Relaxed structures: Tl2GeSe3

In Tl2GeSe3, one Se atom in 18 (site 2 of 3) was replaced by S or As. All runs used one cell of 36 atoms, in which the atoms and the lattice relaxed.

Tl2GeSe3 (P-1), relaxed in HSE06:
{"group": "P-1", "cell": {"a": 7.088, "b": 7.238, "c": 8.868, "alpha": 89.45, "beta": 68.43, "gamma": 66.17}, "sites": [["Ge", "2i", 0.4297, 0.9502, 0.6839], ["Se", "2i", 0.2316, 0.0367, 0.5048], ["Se", "2i", 0.2412, 0.2039, 0.9127], ["Se", "2i", 0.487, 0.3826, 0.2643], ["Tl", "2i", 0.1346, 0.5421, 0.6711], ["Tl", "2i", 0.275, 0.8195, 0.1034]]}

S substituting for Se (site 2 of 3) in Tl2GeSe3 (P-1), 1 in 18, relaxed in r2SCAN:
36
Lattice="-0.9046 -4.9586 -8.0781 -0.3053 -7.9379 8.0713 -9.9029 6.459 0.0141" pbc="T T T"
Se -8.765 -0.019 -7.399
Se -6.316 -2.83 -5.946
Tl -2.39 -2.499 -5.493
Ge -8.937 1.347 -5.535
Se -0.788 -5.938 -4.11
Se -4.227 -5.428 -3.991
Se -7.129 0.994 -3.975
Tl -5.501 -2.384 -2.673
Tl -2.553 -8.865 -2.596
Ge -5.958 -6.282 -2.537
Ge -8.883 0.165 -2.536
Se -8.65 -2.108 -2.124
Se -1.67 -2.136 -2.139
Tl -9.416 -5.145 -0.858
Tl -5.362 1.311 -0.851
Tl -2.427 -5.217 -0.831
Se -6.131 -4.918 -0.671
Se -9.051 1.527 -0.668
Se -4.987 -1.512 0.679
S -2.052 -7.889 0.762
Tl -5.789 -7.737 0.857
Tl -8.707 -1.289 0.863
Tl -1.696 -1.317 0.853
Se -9.469 -4.313 2.133
Se -2.438 -4.346 2.136
Ge -2.218 -6.626 2.524
Ge -5.145 -0.141 2.54
Tl -5.569 -4.057 2.678
Tl -8.539 2.406 2.674
Se -3.988 -7.43 3.961
Se -6.878 -0.989 3.996
Se -10.324 -0.533 4.114
Tl -8.756 -3.86 5.413
Ge -2.19 -7.797 5.532
Se -4.782 -3.593 5.95
Se -2.352 -6.429 7.399

S substituting for Se (site 2 of 3) in Tl2GeSe3 (P-1), 1 in 18, relaxed in PBEsol:
36
Lattice="-0.872 -4.7553 -7.9072 -0.3355 -7.7393 7.983 -9.612 6.2322 -0.0021" pbc="T T T"
Se -8.492 -0.075 -7.298
Se -6.161 -2.632 -5.823
Ge -8.661 1.318 -5.442
Tl -2.371 -2.428 -5.349
Se -0.836 -5.74 -4.03
Se -4.05 -5.231 -3.851
Se -6.857 0.977 -3.867
Tl -5.28 -2.272 -2.631
Tl -2.423 -8.553 -2.506
Ge -8.643 0.148 -2.458
Ge -5.812 -6.086 -2.427
Se -1.604 -2.143 -2.076
Se -8.382 -2.133 -2.039
Tl -2.431 -5.073 -0.778
Tl -9.228 -5.029 -0.783
Tl -5.276 1.246 -0.826
Se -5.988 -4.696 -0.569
Se -8.81 1.538 -0.599
Se -4.843 -1.552 0.642
S -2.009 -7.719 0.752
Tl -1.596 -1.262 0.842
Tl -5.588 -7.489 0.899
Tl -8.409 -1.251 0.873
Se -9.235 -4.134 2.135
Se -2.399 -4.148 2.123
Ge -2.169 -6.437 2.512
Ge -4.997 -0.155 2.496
Tl -5.487 -3.988 2.699
Tl -8.373 2.259 2.668
Se -3.971 -7.234 3.921
Se -6.762 -1.006 3.922
Se -9.986 -0.568 4.096
Tl -8.47 -3.764 5.333
Ge -2.177 -7.596 5.504
Se -4.643 -3.609 5.894
Se -2.335 -6.206 7.365

S substituting for Se (site 2 of 3) in Tl2GeSe3 (P-1), 1 in 18, relaxed in HSE06:
36
Lattice="-0.9141 -5.1624 -8.1745 -0.3243 -8.055 8.041 -10.0307 6.6099 0.0873" pbc="T T T"
Se -8.899 -0.029 -7.408
Se -6.397 -3.015 -6.003
Tl -2.353 -2.535 -5.574
Ge -9.065 1.323 -5.532
Se -4.313 -5.608 -4.074
Se -10.806 0.491 -4.096
Se -7.247 0.964 -3.994
Tl -2.65 -9.189 -2.716
Tl -5.644 -2.546 -2.705
Ge -6.024 -6.476 -2.621
Ge -8.988 0.131 -2.557
Se -1.713 -2.168 -2.173
Se -8.78 -2.144 -2.152
Tl -9.464 -5.271 -0.891
Tl -2.391 -5.343 -0.865
Tl -5.369 1.339 -0.823
Se -6.197 -5.125 -0.745
Se -9.152 1.48 -0.68
S -2.082 -8.002 0.725
Se -5.076 -1.481 0.704
Tl -5.964 -7.941 0.779
Tl -1.802 -1.356 0.831
Tl -8.895 -1.333 0.847
Se -9.591 -4.453 2.113
Se -2.455 -4.475 2.113
Ge -2.257 -6.756 2.497
Ge -5.234 -0.124 2.575
Tl -5.577 -4.072 2.663
Tl -8.596 2.558 2.711
Se -4.022 -7.573 3.916
Se -6.947 -0.985 4.031
Se -0.46 -7.13 4.06
Tl -8.964 -3.975 5.423
Ge -2.225 -7.944 5.478
Se -4.851 -3.583 5.957
Se -2.394 -6.59 7.352

As substituting for Se (site 2 of 3) in Tl2GeSe3 (P-1), 1 in 18, relaxed in r2SCAN:
36
Lattice="-0.8726 -4.9728 -8.1191 -0.3309 -7.9002 8.0788 -9.8026 6.4431 0.0633" pbc="T T T"
Se -8.552 -0.064 -7.372
Se -6.201 -2.798 -5.963
Tl -2.373 -2.555 -5.514
Ge -8.798 1.309 -5.523
Se -0.768 -5.95 -4.157
Se -4.159 -5.407 -3.955
Se -7.023 1.001 -3.927
Tl -2.542 -8.833 -2.683
Tl -5.351 -2.395 -2.658
Ge -5.927 -6.276 -2.56
Ge -8.783 0.16 -2.514
Se -8.531 -2.112 -2.087
Se -1.689 -2.126 -2.124
Tl -9.357 -5.177 -0.843
Tl -2.439 -5.229 -0.788
Tl -5.33 1.307 -0.823
Se -6.081 -4.962 -0.655
Se -8.972 1.526 -0.644
As -2.075 -8.053 0.662
Se -4.902 -1.485 0.723
Tl -5.438 -7.797 0.751
Tl -8.799 -1.283 0.846
Tl -1.646 -1.319 0.853
Se -9.414 -4.315 2.132
Se -2.447 -4.298 2.156
Ge -2.23 -6.604 2.527
Ge -5.073 -0.1 2.575
Tl -5.557 -4.035 2.673
Tl -8.44 2.41 2.729
Se -4.013 -7.341 4.024
Se -6.848 -0.928 3.986
Se -0.44 -6.928 4.148
Tl -8.714 -3.822 5.429
Ge -2.214 -7.738 5.561
Se -4.825 -3.588 5.925
Se -2.356 -6.377 7.439

As substituting for Se (site 2 of 3) in Tl2GeSe3 (P-1), 1 in 18, relaxed in PBEsol:
36
Lattice="-0.834 -4.7378 -7.9537 -0.4106 -7.6732 8.0139 -9.4894 6.1508 0.0675" pbc="T T T"
Se -8.261 -0.14 -7.263
Se -6.025 -2.591 -5.828
Ge -8.501 1.26 -5.418
Tl -2.396 -2.476 -5.328
Se -0.828 -5.707 -4.099
Se -3.991 -5.205 -3.763
Se -6.747 0.964 -3.785
Tl -2.467 -8.45 -2.585
Tl -5.161 -2.275 -2.57
Ge -5.818 -6.065 -2.431
Ge -8.549 0.127 -2.416
Se -1.648 -2.134 -2.072
Se -8.272 -2.155 -1.983
Tl -5.245 1.208 -0.772
Tl -2.433 -5.078 -0.704
Tl -9.199 -5.046 -0.722
Se -8.729 1.522 -0.553
Se -5.979 -4.741 -0.522
As -2.01 -7.899 0.672
Se -4.715 -1.549 0.706
Tl -5.247 -7.57 0.802
Tl -1.508 -1.276 0.827
Tl -8.439 -1.263 0.9
Se -9.255 -4.127 2.169
Se -2.417 -4.085 2.16
Ge -2.176 -6.411 2.517
Ge -4.909 -0.14 2.552
Tl -5.477 -3.99 2.709
Tl -8.263 2.209 2.754
Se -6.744 -0.959 3.897
Se -4.023 -7.12 3.965
Se -9.912 -0.558 4.263
Tl -8.474 -3.72 5.371
Ge -2.255 -7.503 5.55
Se -4.745 -3.626 5.876
Se -2.394 -6.115 7.424
